Relaxed structures from a DFT study of interstitial Li in ZrO2 (P21/c)

They can include metastable forms and reference structures, such as a clean host or a free molecule. Learned potentials proposed many of the starting structures, and made any amorphous part.

A periodic cell (LiO48Zr24, net moment 1 μB), relaxed in DD-RSH-CAM:
73
Lattice="6.0144 -5.2253 -5.2696 6.0144 5.2253 -5.2696 3.4302 0 10.5104" pbc="T T T"
O 8.518 0.887 -7.136
Zr 10.255 -0.21 -6.832
Zr 7.397 -2.848 -6.445
Zr 7.364 2.411 -6.422
O 9.092 -1.729 -6.107
O 10.935 1.262 -5.372
O 11.43 -1.261 -5.189
O 6.209 3.954 -5.194
O 6.323 -1.293 -5.117
O 8.195 -3.484 -4.554
O 8.125 1.754 -4.526
Zr 9.929 -2.404 -4.264
Zr 9.82 2.874 -4.175
Zr 6.86 -4.953 -3.75
Zr 12.079 0.229 -3.753
Zr 6.92 0.33 -3.802
Li 7.352 -2.205 -3.553
O 8.614 -0.938 -3.466
O 5.376 1.353 -2.82
O 10.524 1.36 -2.787
O 5.207 -3.932 -2.697
O 10.956 -1.328 -2.558
O 5.89 -1.35 -2.529
O 5.795 3.879 -2.547
O 7.691 -4.241 -1.915
O 2.576 0.895 -1.903
O 7.722 0.946 -1.93
O 12.865 0.921 -1.908
Zr 4.265 -0.241 -1.585
Zr 9.391 -0.227 -1.574
Zr 14.563 -0.224 -1.592
Zr 6.519 2.413 -1.165
Zr 6.441 -2.859 -1.063
O 3.063 -1.705 -0.818
O 8.177 -1.691 -0.817
O 8.202 3.555 -0.826
O 4.975 1.276 -0.197
O 10.085 1.271 -0.187
O 5.375 -1.269 0.105
O 10.519 -1.269 0.076
O 7.281 -3.533 0.746
O 7.284 1.709 0.715
O 12.414 1.679 0.713
Zr 8.983 -2.395 1.044
Zr 8.976 2.845 1.048
Zr 6.101 0.224 1.482
Zr 11.212 0.229 1.476
O 2.622 -0.864 1.816
O 7.779 -0.915 1.81
O 12.904 -0.911 1.796
O 7.767 4.309 1.815
O 9.697 -3.893 2.418
O 4.547 1.355 2.434
O 9.655 1.353 2.437
O 4.949 -1.323 2.731
O 10.093 -1.349 2.716
O 10.113 3.889 2.699
O 6.86 0.912 3.353
Zr 3.376 -0.197 3.671
Zr 8.544 -0.233 3.69
Zr 5.642 -2.83 4.125
Zr 5.648 2.39 4.103
O 7.366 -1.703 4.441
O 7.319 3.535 4.434
O 9.242 -3.955 5.038
O 4.086 1.278 5.061
O 9.24 1.268 5.068
O 4.524 -1.27 5.348
O 6.412 1.702 5.975
Zr 8.133 -2.442 6.315
Zr 8.092 2.865 6.306
Zr 5.239 0.208 6.727
O 6.952 -0.908 7.07

A periodic cell (LiO48Zr24, net moment 1 μB), relaxed in HSE06:
73
Lattice="6.0144 -5.2253 -5.2696 6.0144 5.2253 -5.2696 3.4302 0 10.5104" pbc="T T T"
O 8.53 0.887 -7.098
Zr 10.3 -0.196 -6.816
Zr 7.372 -2.817 -6.376
Zr 7.352 2.388 -6.375
O 9.116 -1.751 -6.093
O 10.726 1.235 -5.252
O 6.258 -1.265 -5.158
O 11.467 -1.285 -5.179
O 6.227 3.958 -5.161
O 8.094 -3.405 -4.402
O 8.054 1.768 -4.439
Zr 9.954 -2.39 -4.262
Zr 9.812 2.838 -4.135
Zr 6.908 0.244 -3.762
Zr 12.055 0.201 -3.701
O 8.647 -0.915 -3.449
O 5.297 -3.898 -2.762
Li 7.815 -2.403 -2.8
O 5.356 1.332 -2.771
O 10.495 1.343 -2.703
O 5.857 -1.399 -2.532
O 10.973 -1.347 -2.544
O 5.841 3.877 -2.542
O 7.704 -4.271 -1.905
O 2.528 0.872 -1.804
O 7.684 0.868 -1.848
O 12.836 0.889 -1.83
Zr 14.552 -0.218 -1.554
Zr 4.249 -0.238 -1.545
Zr 9.396 -0.231 -1.522
Zr 6.525 2.39 -1.139
Zr 6.307 -2.933 -0.95
O 8.198 -1.796 -0.888
O 3.069 -1.745 -0.809
O 8.224 3.502 -0.828
O 4.935 1.273 -0.152
O 10.069 1.261 -0.115
O 5.353 -1.254 0.129
O 10.52 -1.276 0.094
O 7.216 -3.519 0.827
O 7.25 1.721 0.774
O 12.398 1.728 0.788
Zr 8.961 -2.407 1.054
Zr 8.968 2.834 1.09
Zr 0.888 0.207 1.523
Zr 6.069 0.213 1.52
Zr 11.216 0.216 1.521
O 2.603 -0.855 1.811
O 7.777 -0.903 1.796
O 12.926 -0.901 1.802
O 7.775 4.325 1.832
O 9.65 -3.882 2.474
O 9.638 1.342 2.49
O 4.51 1.36 2.473
O 10.104 -1.352 2.73
O 10.108 3.881 2.738
O 4.937 -1.338 2.757
O 6.824 0.885 3.408
Zr 3.358 -0.194 3.706
Zr 8.538 -0.229 3.707
Zr 5.635 2.379 4.145
Zr 5.615 -2.831 4.169
O 7.347 -1.722 4.448
O 7.337 3.498 4.444
O 9.243 -3.95 5.119
O 4.055 1.267 5.119
O 9.2 1.262 5.109
O 4.521 -1.27 5.39
O 6.382 1.713 6.044
Zr 8.105 -2.395 6.338
Zr 8.096 2.838 6.337
Zr 5.197 0.213 6.781
O 6.93 -0.887 7.086
